Pb2Sn2SeTe3 (R3m)

The starting structure is that of PbTe (Fm-3m), with 1/4 of the Te replaced by Se and 1/2 of the Pb replaced by Sn in one ordered arrangement.

Structure relaxed by r2SCAN in our DFT code. Relaxed separately: PBEsol (our DFT code), r2SCAN+SOC (our DFT code) and the machine-learned potential PET-OMat-S.

Computing times, on virtual CPUs of a shared AMD EPYC server
Method | k-points | One run
r2SCAN (our DFT code) | 7×7×7 | 2.1 min on 1 CPU
r2SCAN (VASP) | 7×7×7 | not given
PBEsol (our DFT code) | 7×7×7 | 79 s on 1 CPU
TASK (VASP) | 7×7×7 | not given
r2SCAN+SOC (our DFT code) | 7×7×7 | 69 s on 4 CPUs
HSE06 (our DFT code) | 3×3×3 | 48 s on 2 CPUs
PET-OMat-S | n/a | under 1 s on 1 CPU
One run is the wall time to compute the 8-atom cell from scratch, at fixed geometry with those k-points, plus any analysis of its bands, orbitals and charges, which differs between methods. Semilocal runs correct the energies, forces and stresses of HSE06 (our DFT code) for a coarse k-mesh, and a single run's time leaves them out.

data_Pb2Sn2SeTe3
_symmetry_space_group_name_H-M 'R3m'
_symmetry_Int_Tables_number 160
_cell_length_a 4.494
_cell_length_b 4.494
_cell_length_c 44.447
_cell_angle_alpha 90
_cell_angle_beta 90
_cell_angle_gamma 120
loop_
_atom_site_label
_atom_site_fract_x
_atom_site_fract_y
_atom_site_fract_z
Se1 0 0 0.2546
Sn1 0 0 0.371
Sn2 0 0 0.6206
Te1 0 0 0.9991
Te2 0 0 0.749
Te3 0 0 0.5041
Pb1 0 0 0.1233
Pb2 0 0 0.8783

The polar vibrations of monochalcogenides of Ge, Sn or Pb are sensitive to the pseudopotential, the basis and, with a narrow gap or none, the k-mesh. Under one functional, two programs can differ on them by tens of cm⁻¹, and even on whether the cell is stable, so a difference between methods needn't come from the functional. At 0 K, PBEsol finds no imaginary vibration at the zone centre.

Property | r2SCAN | PBEsol | r2SCAN+SOC | PET-OMat-S
Formation energy (eV/atom) | −0.418 | −0.367 | −0.369 | −0.386
Bulk modulus (GPa) | n/a | 48 | n/a | 28
Shear modulus (GPa) | n/a | 29 | n/a | 11